Computed properties of Rh2CdCu3 (Cmmm)

Rh2CdCu3 was modelled from Rh2AgZn3 (Cmmm) by replacing Ag by Cd, then replacing Zn by Cu.

Structure relaxed by r2SCAN in a DFT program. Relaxed separately: PBEsol.

Computing times, on virtual CPUs of a shared AMD EPYC server
Method | k-points | One run
r2SCAN | 10×10×11 | 2 min on 1 CPU
PBEsol | 10×10×11 | 68 s on 1 CPU
r2SCAN+D3(BJ) | 10×10×11 | 49 s on 1 CPU
PBEsol+DMFT (w2dynamics) | 10×10×10 | not given
One run is the wall time to compute the 6-atom cell from scratch, at fixed geometry with those k-points, plus any analysis of its bands, orbitals and charges, which differs between methods. DMFT's k-points and times are for primitive cells, which can have fewer atoms, and one run covers its bands and all the iterations of its loop.

The density of states is a broadened average over interpolated bands, and can be 20% or more from the value at the Fermi level itself.

data_Rh2CdCu3
_symmetry_space_group_name_H-M 'Cmmm'
_symmetry_Int_Tables_number 65
_cell_length_a 3.88
_cell_length_b 11.609
_cell_length_c 3.608
_cell_angle_alpha 90
_cell_angle_beta 90
_cell_angle_gamma 90
loop_
_atom_site_label
_atom_site_fract_x
_atom_site_fract_y
_atom_site_fract_z
Cu1 0 0.5 0.5
Cu2 0 0.1725 0.5
Rh1 0 0.3313 0
Cd1 0 0 0

Property | Method and value
Formation energy (eV/atom) | r2SCAN gives 0.045, PBEsol gives 0.064
Volume per atom (Å³) | r2SCAN gives 13.54, PBEsol gives 13.32
Bulk modulus (GPa) | PBEsol gives 179
Density of states at E_F (states/eV per atom) | r2SCAN gives 0.96, PBEsol gives 1.00
Shear modulus (GPa) | PBEsol gives 61
Debye temperature from elasticity (K) | PBEsol gives 340
Highest phonon at Γ (cm⁻¹) | r2SCAN gives 235, PBEsol gives 243

It has no band gap in r2SCAN, and the states at the Fermi level are mainly Rh d and Cu d. The machine-learned potential PET-MAD-S 1.6 has no result, as it relaxes the parent to another structure. Dynamical mean-field theory (PBEsol+DMFT in w2dynamics; U = 4.5 eV and J = 0.67 eV on Rh d) describes the paramagnet at 600 K. Such results depend on U and J. The paramagnet is a Fermi liquid. It has a mass enhancement of 1.2 and no large unscreened d moment.

At 0 K, r2SCAN finds no imaginary vibration at the zone centre. In r2SCAN it is unstable against its elements.